WSn2Se6 (P-6m2)

WSn2Se6 was modelled from WMo2Se6 (P-6m2) by replacing Mo by Sn.

r2SCAN+rVV10: meta-GGA DFT (VASP), gave the structure
rev-vdW-DF2: plane-wave DFT (VASP), relaxed for itself
LDA: plane-wave DFT (GPAW), at the r2SCAN+rVV10 geometry

Computing times, on virtual CPUs of a shared Intel Xeon server
Method | k-points | One run
r2SCAN+rVV10 (VASP) | 12×12×2 | not given
rev-vdW-DF2 (VASP) | 12×12×2 | not given
LDA (GPAW) | 12×12×2 | 2.9 min on 2 CPUs
r2SCAN (VASP) | 12×12×2 | not given
TM (VASP) | 12×12×2 | not given
One run is the wall time to compute the 9-atom cell from scratch, at fixed geometry with those k-points, plus any analysis of its bands, orbitals and charges, which differs between methods.

A machine-learned potential finds that this structure, once disturbed, distorts and gains at least 18 meV per atom. The density of states is a broadened average over interpolated bands, and can be 20% or more from the value at the Fermi level itself.

Formation energy (eV/atom): r2SCAN+rVV10 gives −0.195, rev-vdW-DF2 gives −0.135
Volume per atom (Å³): r2SCAN+rVV10 gives 25.00, rev-vdW-DF2 gives 24.77
Density of states at E_F (states/eV per atom): r2SCAN+rVV10 gives 0.18, rev-vdW-DF2 gives 0.35, LDA gives 0.30

It has no band gap in r2SCAN+rVV10, and the states at the Fermi level are mainly Se p.

The crystal is hexagonal (P-6m2). Its primitive cell in extended XYZ format, in Å:
9
Lattice="-1.8018 3.1208 0 -1.8018 -3.1208 0 0 0 20.0063" pbc="T T T"
Se 0 0 4.625
Se 0 0 15.381
Se 0 0 8.083
Se 0 0 11.924
Se -1.802 -1.04 1.573
Se -1.802 -1.04 18.433
Sn -1.802 -1.04 6.358
Sn -1.802 -1.04 13.649
W 0 0 0